Relaxed structures: MgVPd14

One point defect at a time was put into MgVPd14: Mg-on-Pd antisite (site 1 of 5); Pd vacancy (site 2 of 5); Pd vacancy (site 5 of 5). The perfect cell has 32 atoms. Its lattice was held, and the atoms relaxed.

MgVPd14 (P4/mmm), spin-polarized, relaxed in PBEsol:
{"group": "P4/mmm", "cell": {"a": 5.473, "c": 7.731}, "sites": [["Mg", "1a", 0, 0, 0], ["Pd", "1b", 0, 0, 0.5], ["Pd", "1d", 0.5, 0.5, 0.5], ["Pd", "2e", 0, 0.5, 0.5], ["Pd", "2f", 0, 0.5, 0], ["Pd", "8r", 0.2535, 0.2535, 0.2443], ["V", "1c", 0.5, 0.5, 0]]}

A neutral Mg-on-Pd antisite (site 1 of 5) in MgVPd14 (P4/mmm), 32-atom cell, spin-polarized, relaxed in PBEsol:
{"group": "I4/mmm", "cell": {"a": 7.74, "c": 15.462}, "sites": [["Mg", "2a", 0, 0, 0], ["Mg", "4e", 0, 0, 0.2498], ["Pd", "2b", 0, 0, 0.5], ["Pd", "4c", 0, 0.5, 0], ["Pd", "8f", 0.25, 0.25, 0.25], ["Pd", "8h", 0.249, 0.249, 0.5], ["Pd", "16n", 0, 0.2537, 0.1272], ["Pd", "16n", 0, 0.2538, 0.3723], ["V", "4d", 0, 0.5, 0.25]]}

A neutral Mg-on-Pd antisite (site 1 of 5) in MgVPd14 (P4/mmm), 32-atom cell, spin-polarized, relaxed in r2SCAN (doubtful):
{"group": "I4/mmm", "cell": {"a": 7.792, "c": 15.661}, "sites": [["Mg", "2a", 0, 0, 0], ["Mg", "4e", 0, 0, 0.25], ["Pd", "2b", 0, 0, 0.5], ["Pd", "4c", 0, 0.5, 0], ["Pd", "8f", 0.25, 0.25, 0.25], ["Pd", "8h", 0.2496, 0.2496, 0.5], ["Pd", "16n", 0, 0.2521, 0.1267], ["Pd", "16n", 0, 0.2536, 0.3724], ["V", "4d", 0, 0.5, 0.25]]}

A neutral Pd vacancy (site 2 of 5) in MgVPd14 (P4/mmm), 32-atom cell, spin-polarized, relaxed in PBEsol:
{"group": "I4/mmm", "cell": {"a": 7.74, "c": 15.462}, "sites": [["Mg", "4d", 0, 0.5, 0.25], ["Pd", "2a", 0, 0, 0], ["Pd", "4c", 0, 0.5, 0], ["Pd", "8f", 0.25, 0.25, 0.25], ["Pd", "8h", 0.2472, 0.2472, 0.5], ["Pd", "16n", 0, 0.2443, 0.3736], ["Pd", "16n", 0, 0.2472, 0.1272], ["V", "4e", 0, 0, 0.2526]]}

A neutral Pd vacancy (site 2 of 5) in MgVPd14 (P4/mmm), 32-atom cell, spin-polarized, relaxed in r2SCAN:
{"group": "I4/mmm", "cell": {"a": 7.792, "c": 15.661}, "sites": [["Mg", "4d", 0, 0.5, 0.25], ["Pd", "2a", 0, 0, 0], ["Pd", "4c", 0, 0.5, 0], ["Pd", "8f", 0.25, 0.25, 0.25], ["Pd", "8h", 0.2469, 0.2469, 0.5], ["Pd", "16n", 0, 0.2445, 0.3742], ["Pd", "16n", 0, 0.2479, 0.1269], ["V", "4e", 0, 0, 0.2504]]}

A neutral Pd vacancy (site 5 of 5) in MgVPd14 (P4/mmm), 32-atom cell, spin-polarized, relaxed in PBEsol:
31
Lattice="-5.4727 5.4727 0 -5.4727 -5.4727 0 5.4727 0 7.7311" pbc="T T T"
Pd -5.431 -2.761 0.02
Pd -8.234 0.042 0.02
Mg -5.475 -0.002 0.017
Pd -2.73 -0.001 0.017
Pd -5.473 2.742 0.017
V -2.741 2.732 0.007
Mg -5.432 -5.432 0.075
Pd -4.052 -1.501 1.875
Pd -6.846 -1.373 1.87
Pd -1.369 -1.369 1.905
Pd -6.973 1.42 1.875
Pd -4.105 1.368 1.891
Pd -1.38 1.407 1.9
Pd -4.066 4.093 1.9
Pd -2.757 -5.45 3.838
Pd -5.45 -2.757 3.838
Pd -5.489 -0.016 3.845
Pd 0.015 0.015 3.837
Pd -2.759 -2.759 3.855
Pd -0.013 -2.742 3.853
Pd -2.742 -0.013 3.853
Pd -2.727 2.746 3.864
Pd -1.387 -1.387 5.845
Pd 1.38 -1.384 5.839
Pd -4.089 1.383 5.827
Pd -1.384 1.38 5.839
Pd 1.383 1.383 5.843
Pd -1.385 -4.085 5.854
Pd -4.085 -1.385 5.854
Pd -1.384 4.088 5.855
V -2.715 2.758 7.69

A neutral Pd vacancy (site 5 of 5) in MgVPd14 (P4/mmm), 32-atom cell, spin-polarized, relaxed in r2SCAN:
31
Lattice="-5.5101 5.5101 0 -5.5101 -5.5101 0 5.5101 0 7.8305" pbc="T T T"
Pd -5.468 -2.784 0.023
Pd -8.294 0.042 0.023
Mg -5.514 -0.004 0.017
Pd -2.75 -0.005 0.018
Pd -5.515 2.76 0.018
V -2.752 2.759 0.014
Mg -5.478 -5.478 0.06
Pd -4.09 -1.5 1.907
Pd -6.889 -1.379 1.9
Pd -1.377 -1.377 1.932
Pd -7.01 1.42 1.907
Pd -4.136 1.374 1.919
Pd -1.375 1.411 1.922
Pd -4.099 4.135 1.922
Pd -2.779 -5.486 3.887
Pd -5.486 -2.779 3.887
Pd -2.778 -2.778 3.904
Pd -5.526 -0.016 3.896
Pd -2.758 -0.011 3.9
Pd 0.018 0.018 3.886
Pd -5.521 2.752 3.9
Pd -2.745 2.765 3.911
Pd -1.392 -4.116 5.925
Pd -4.116 -1.392 5.925
Pd -1.391 -1.391 5.913
Pd 1.385 -1.391 5.913
Pd -4.121 1.39 5.9
Pd -1.391 1.385 5.913
Pd 1.389 1.389 5.918
Pd -1.393 4.117 5.922
V -2.735 2.775 7.806
